SnGe2SiO8 (Pmmn)

SnGe2SiO8 was derived from SnGe2SiO8 (Imm2; itself made from SnO2 by substitution) by rearranging the Si and Ge atoms into a pattern of space group Pmmn.

r2SCAN: meta-GGA DFT (VASP), gave the structure
HSE06@PBE: hybrid DFT (GPAW), at the r2SCAN geometry
PBEsol: plane-wave DFT (GPAW), relaxed for itself

Computing times, on virtual CPUs of a shared Intel Xeon server
Method | k-points | One run
r2SCAN (VASP) | 4×3×3 | not given
PBEsol (GPAW) | 4×3×3 | 6.7 min on 2 CPUs
HSE06@PBE (GPAW) | 2×2×2 | 3.9 min on 4 CPUs
One run is the wall time to compute the 24-atom cell from scratch, at fixed geometry with those k-points, plus any analysis of its bands, orbitals and charges, which differs between methods.

Property | r2SCAN | HSE06@PBE | PBEsol
Band gap (eV) | 2.57 | 3.72 | 1.68
Formation energy (eV/atom) | −2.061 | n/a | −1.939
Volume per atom (Å³) | 9.63 | n/a | 9.74
Harmonic-mean electron mass (m_e) | 0.282 | n/a | n/a
Harmonic-mean hole mass (m_e) | 1.36 | n/a | n/a

In r2SCAN the gap is direct in this ordered cell; the valence edge is mainly O p; the conduction edge is mainly Ge s and O s.

At 0 K, the machine-learned potential MACE-MPA-0 finds no imaginary vibration at the zone centre.

{"space_group": "Pmmn (No. 59, origin choice 1)", "abc_angstrom": [6.234, 6.354, 5.836], "angles": [90, 90, 90], "sites": [["O", "4f", 0.2, 0, 0.5174], ["O", "4f", 0.2099, 0, 0.9849], ["O", "4e", 0, 0.3142, 0.7625], ["O", "4e", 0, 0.318, 0.2389], ["Si", "2b", 0, 0.5, 0.0054], ["Ge", "2b", 0, 0.5, 0.4984], ["Ge", "2a", 0, 0, 0.7555], ["Sn", "2a", 0, 0, 0.247]]}

Si has 6 O at 1.79 to 1.84 Å; Sn has 6 O at 2.01 to 2.02 Å; Ge has 6 O at 1.87 to 2.00 Å.